BaCuSi (P213)

The starting structure is a calculated one from the Alexandria database (agm002241651).

Our DFT code relaxed the cell in r2SCAN, with our DFT code's soft PAW datasets, plane waves to 500 eV, Gaussian smearing of 0.1 eV. That geometry also served for the hybrid HSE06 (our DFT code). A copy was also relaxed with PBEsol (our DFT code) and the machine-learned potential PET-MAD-S 1.6.

Computing times, on virtual CPUs of a shared AMD EPYC server
Method | k-points | One run
r2SCAN (our DFT code) | 5×5×5 | 65 s on 1 CPU
r2SCAN (GPAW) | 5×5×5 | not given
PBEsol (our DFT code) | 5×5×5 | 34 s on 1 CPU
OFR2 (VASP) | 5×5×5 | not given
r2SCAN+SOC (our DFT code) | 5×5×5 | 63 s on 2 CPUs
HISS (our DFT code) | 5×5×5 | 86 s on 6 CPUs
HSE06 (our DFT code) | 5×5×5 | 64 s on 6 CPUs
PET-MAD-S 1.6 | n/a | under 1 s on 1 CPU
One run is the wall time to compute the 12-atom cell from scratch, at fixed geometry with those k-points, plus any analysis of its bands, orbitals and charges, which differs between methods.

HSE06 tends to make a metal's bands too wide and its moments too large, so a GGA is often nearer to measurement. The density of states is a broadened average over interpolated bands, and can be 20% or more from the value at the Fermi level itself.

Property | r2SCAN | HSE06 | PBEsol | PET-MAD-S 1.6
Formation energy (eV/atom) | −0.355 | n/a | −0.336 | −0.383
Volume per atom (Å³) | 24.14 | n/a | 23.20 | 24.15
Bulk modulus (GPa) | n/a | n/a | 57 | 57
Density of states within 0.4 eV of E_F (states/eV per atom) | 0.54 | 0.47 | 0.56 | n/a
Shear modulus (GPa) | n/a | n/a | 25 | 26
Debye temperature from elasticity (K) | n/a | n/a | 248 | 255
Highest phonon at Γ (cm⁻¹) | n/a | n/a | 313 | 294

It has no band gap in r2SCAN. It has none in HISS or HSE06 either.

At 0 K, PBEsol finds no imaginary vibration at the zone centre.

data_BaCuSi
_symmetry_space_group_name_H-M 'P213'
_symmetry_Int_Tables_number 198
_cell_length_a 6.617
_cell_length_b 6.617
_cell_length_c 6.617
_cell_angle_alpha 90
_cell_angle_beta 90
_cell_angle_gamma 90
loop_
_atom_site_label
_atom_site_fract_x
_atom_site_fract_y
_atom_site_fract_z
Si1 0.1589 0.3411 0.6589
Cu1 0.3984 0.3984 0.3984
Ba1 0.1245 0.1245 0.1245